Computed properties of MgHfAu4Zn2 (P4/mmm)

MgHfAu4Zn2 was derived from MgHfRh4Zn2 (P4/mmm) by replacing Rh by Au.

How was it computed?
The geometry is from r2SCAN (our DFT code, 500 eV cutoff) under symmetry constraints. Values from PBEsol (our DFT code), the machine-learned potential MACE-MPA-0 and LDA (VASP) follow a separate relaxation.

Computing times, on virtual CPUs of a shared AMD EPYC server
Method | k-points | One run
r2SCAN (our DFT code) | 9×9×6 | 78 s on 1 CPU
r2SCAN (VASP) | 9×9×6 | not given
PBEsol (our DFT code) | 9×9×6 | 48 s on 1 CPU
LDA (VASP) | 9×9×6 | not given
r2SCAN+SOC (our DFT code) | 9×9×6 | 1.7 min on 2 CPUs
HSE06 (our DFT code) | 7×7×5 | 62 s on 6 CPUs
HISS (our DFT code) | 7×7×5 | 1.9 min on 6 CPUs
MACE-MPA-0 | n/a | under 1 s on 1 CPU
One run is the wall time to compute the 8-atom cell from scratch, at fixed geometry with those k-points, plus any analysis of its bands, orbitals and charges, which differs between methods.

The density of states is a broadened average over interpolated bands, and can be 20% or more from the value at the Fermi level itself.

Where are the atoms?
{"space_group": "P4/mmm (No. 123)", "abc_angstrom": [4.56, 4.56, 6.575], "angles": [90, 90, 90], "sites": [["Mg", "1a", 0, 0, 0], ["Zn", "1b", 0, 0, 0.5], ["Zn", "1c", 0.5, 0.5, 0], ["Au", "4i", 0, 0.5, 0.2481], ["Hf", "1d", 0.5, 0.5, 0.5]]}

What does the calculation predict?
Formation energy (eV/atom): r2SCAN gives −0.425, PBEsol gives −0.423, MACE-MPA-0 gives −0.423, LDA gives −0.442
Volume per atom (Å³): r2SCAN gives 17.09, PBEsol gives 16.78, MACE-MPA-0 gives 17.49, LDA gives 16.32
Bulk modulus (GPa): PBEsol gives 128, MACE-MPA-0 gives 107
Density of states at E_F (states/eV per atom): r2SCAN gives 0.35, PBEsol gives 0.37, LDA gives 0.37
Shear modulus (GPa): PBEsol gives 27, MACE-MPA-0 gives 25
Debye temperature from elasticity (K): PBEsol gives 182, MACE-MPA-0 gives 179

It has no band gap in r2SCAN. It has none in HSE06 or HISS either. GAM in the program VASP disagrees on the formation energy, giving −0.232 eV/atom.

What is known of its stability?
At 0 K, PBEsol finds an imaginary vibration in a supercell of 144 atoms, which may only come from too few k-points.